Relaxed structures: BaSrRh4Ge4

One point defect at a time was put into BaSrRh4Ge4: Ge vacancy (site 1 of 2); Ge vacancy (site 2 of 2); Rh interstitial. The perfect cell has 30 atoms. Its lattice was held, and the atoms relaxed.

A neutral Ge vacancy (site 1 of 2) in BaSrRh4Ge4 (C2/m), 30-atom cell, relaxed in PBEsol:
29
Lattice="2.6871 0 -7.9225 5.925 -6.2679 -0.1958 -5.925 -6.2679 0.1958" pbc="T T T"
Sr 8.542 -6.268 -8.113
Sr 2.724 -8.302 -7.873
Sr 2.724 -4.234 -7.873
Rh 5.335 -6.268 -6.977
Rh -0.671 -8.35 -6.882
Rh -0.671 -4.186 -6.882
Ge 0.523 -6.268 -6.497
Ge 0.528 -10.423 -6.447
Ge 0.528 -2.113 -6.447
Ge 3.49 -10.415 -5.436
Ge 3.49 -2.121 -5.436
Rh 4.682 -8.341 -5.026
Rh 4.682 -4.195 -5.026
Rh -1.307 -6.268 -4.863
Ba 7.242 -6.268 -4.196
Ba 1.425 -8.271 -4.009
Ba 1.425 -4.265 -4.009
Rh 4.061 -6.268 -3.007
Rh -1.959 -8.338 -2.851
Rh -1.959 -4.198 -2.851
Ge -0.778 -10.418 -2.463
Ge -0.767 -6.268 -2.451
Ge -0.778 -2.117 -2.463
Ge 2.05 -10.455 -1.523
Ge 2.05 -2.081 -1.523
Ge 2.206 -6.268 -1.426
Rh 3.297 -8.403 -1.081
Rh 3.297 -4.133 -1.081
Rh -2.688 -6.268 -0.933

A neutral Ge vacancy (site 2 of 2) in BaSrRh4Ge4 (C2/m), 30-atom cell, relaxed in PBEsol:
29
Lattice="2.6871 0 -7.9225 5.925 -6.2679 -0.1958 -5.925 -6.2679 0.1958" pbc="T T T"
Sr 2.654 -8.306 -7.905
Sr 2.654 -4.23 -7.905
Sr -3.204 -6.268 -7.684
Rh 5.366 -6.268 -7.049
Rh -0.671 -8.348 -6.864
Rh -0.671 -4.187 -6.864
Ge 0.571 -10.407 -6.469
Ge 0.571 -2.129 -6.469
Ge 3.545 -6.268 -5.45
Ge 3.503 -10.409 -5.444
Ge 3.503 -2.127 -5.444
Rh 4.704 -8.347 -5.02
Rh 4.704 -4.189 -5.02
Rh -1.357 -6.268 -4.873
Ba 1.283 -8.249 -4.059
Ba 1.283 -4.287 -4.059
Ba -4.509 -6.268 -3.769
Rh 4.03 -6.268 -3.034
Rh -1.957 -8.41 -2.853
Rh -1.957 -4.125 -2.853
Ge -0.92 -6.268 -2.454
Ge -0.721 -10.463 -2.424
Ge -0.721 -2.073 -2.424
Ge 2.102 -10.423 -1.482
Ge 2.106 -6.268 -1.5
Ge 2.102 -2.112 -1.482
Rh 3.31 -8.343 -1.096
Rh 3.31 -4.193 -1.096
Rh -2.719 -6.268 -0.841

A neutral Rh interstitial in BaSrRh4Ge4 (C2/m), 30-atom cell, relaxed in PBEsol:
31
Lattice="2.6871 0 -7.9225 5.925 -6.2679 -0.1958 -5.925 -6.2679 0.1958" pbc="T T T"
Sr 2.708 -12.422 -7.903
Sr 2.708 -4.293 -7.903
Sr 2.538 -8.357 -7.445
Rh 5.385 -6.325 -7.031
Rh -0.767 -8.357 -6.903
Rh -0.54 -4.122 -6.835
Ge 0.466 -10.443 -6.515
Ge 0.466 -6.271 -6.515
Ge 0.761 -2.089 -6.395
Ge 3.328 -2.089 -5.502
Ge 3.63 -10.451 -5.391
Ge 3.63 -6.263 -5.391
Rh 4.618 -4.116 -5.06
Rh 4.829 -8.357 -4.995
Rh -1.307 -6.331 -4.864
Ba 1.515 -8.357 -4.353
Ba 1.359 -12.398 -3.974
Ba 1.359 -4.317 -3.974
Rh 4.116 -6.251 -3.008
Rh -2.087 -8.357 -2.914
Rh -1.809 -4.196 -2.812
Ge -0.825 -10.329 -2.439
Ge -0.825 -6.386 -2.439
Ge -0.606 -2.089 -2.397
Rh 0.683 -8.357 -1.942
Ge 2.184 -10.328 -1.483
Ge 2.184 -6.387 -1.483
Ge 1.966 -2.089 -1.548
Rh 3.181 -4.196 -1.129
Rh 3.473 -8.357 -1.031
Rh -2.744 -6.251 -0.933
